Computed properties of VMoIrRh (Pmmm)

The starting structure is a calculated one from the Alexandria database (agm005187187).

How was it computed?
Our DFT code relaxed the cell in r2SCAN, with our DFT code's soft PAW datasets, plane waves to 500 eV, Gaussian smearing of 0.1 eV. A copy was also relaxed with the hybrid HSE06 (our DFT code).

Computing times, on virtual CPUs of a shared AMD EPYC server
Method | k-points | One run
r2SCAN (our DFT code) | 11×11×11 | 54 s on 1 CPU
MS-PBEl (VASP) | 11×11×11 | not given
r2SCAN+SOC (our DFT code) | 11×11×11 | 60 s on 2 CPUs
HSE06 (our DFT code) | 9×9×9 | 35 s on 4 CPUs
HSEsol (our DFT code) | 9×9×9 | 46 s on 4 CPUs
One run is the wall time to compute the 4-atom cell from scratch, at fixed geometry with those k-points, plus any analysis of its bands, orbitals and charges, which differs between methods.

The plasma energy is the unscreened one, from the bands' slopes on the Fermi surface, which was sampled on a fine grid of its own, and not on the k-mesh. It is not the plasmon's energy, which is shifted by transitions between bands. Among metals that have been measured, Drude fits to optical data mostly come within 10% of such values for simple and noble metals. They are up to about 40% lower for transition metals and their compounds, and lower still for strongly correlated ones. The mean over directions is a root mean square. Spin-orbit coupling can matter with Ir: in tests on metals with 5d elements, it lowered the plasma energy by 5% typically and 17% at most. The resistivity is only the part that phonons cause in a perfect, ordered crystal, by the Boltzmann equation with harmonic phonons and no thermal expansion. In tests, half of 74 compounds measured 1.1 to 2 times r2SCAN's value, or 1.2 to 2.1 times PBEsol's, in part from their defects. A quarter measured more, carbides often several times as much, and a few about a third less than was computed. Spin-orbit coupling is left out, and can matter with Ir: in tests with Ta, W, Re, Ir and Pt, leaving it out put the resistivity 4 to 36% low. The mean over directions is the inverse of the mean conductivity, and is near a polycrystal's value. HSE06 tends to make a metal's bands too wide and its moments too large, so a GGA is often nearer to measurement.

Where are the atoms?
The crystal is orthorhombic (Pmmm). Its primitive cell in fractional coordinates:
a, b, c = 3.79, 3.851, 3.86 Å; α, β, γ = 90°, 90°, 90°
V 0 0 0
Mo 0 0.5 0.5
Rh 0.5 0.5 0
Ir 0.5 0 0.5

What does the calculation predict?
Property | Method and value
Formation energy (eV/atom) | r2SCAN gives −0.356, HSE06 gives −0.397
Volume per atom (Å³) | r2SCAN gives 14.09, HSE06 gives 13.86
Resistivity from phonons at 300 K (mean over directions), in μΩ cm | r2SCAN gives 14.3
Drude plasma energy (mean over directions), in eV | r2SCAN gives 7.23

It has no band gap in r2SCAN. It has none in HSE06 or HSEsol either.

What is known of its stability?
At 0 K, r2SCAN finds no imaginary vibration in a supercell of 256 atoms.